Orthorhombic WCrNi from first principles

This crystal was built from WCrFe (Imma) by replacing Fe by Ni.

How was it computed?
VASP relaxed the cell in r2SCAN, with PBE PAW potentials (Cr, Ni, W_sv), a 500 eV cutoff, Gaussian smearing of 0.1 eV. A copy was also relaxed with the machine-learned potential PET-OMat-S.

Computing times, on virtual CPUs of a shared AMD EPYC server
Method | k-points | One run
r2SCAN (VASP) | 11×11×11 | 3.7 min on 6 CPUs
PET-OMat-S | n/a | under 1 s on 1 CPU
One run is the wall time to compute the 6-atom cell from scratch, at fixed geometry with those k-points, plus any analysis of its bands, orbitals and charges, which differs between methods.

The properties listed below are for a state with no moment on Cr or Ni. The density of states is a broadened average over interpolated bands, and can be 20% or more from the value at the Fermi level itself.

Where are the atoms?
{"space_group": "Imma (No. 74)", "abc_angstrom": [4.567, 4.764, 6.827], "angles": [90, 90, 90], "sites": [["Cr", "4c", 0.25, 0.25, 0.25], ["Ni", "4a", 0, 0, 0], ["W", "4e", 0, 0.25, 0.6297]]}

What is known of its stability?
At 0 K, PET-OMat-S finds no imaginary vibration in a supercell of 48 atoms. In r2SCAN it is unstable against its elements.

What does the calculation predict?
Method | Formation energy (eV/atom) | Volume per atom (Å³) | Bulk modulus (GPa) | Density of states at E_F (states/eV per atom)
r2SCAN | 0.166 | 12.38 | n/a | 1.09
PET-OMat-S | 0.047 | 12.63 | 251 | n/a

It has no band gap in r2SCAN, and the states at the Fermi level are mainly Cr d and Ni d.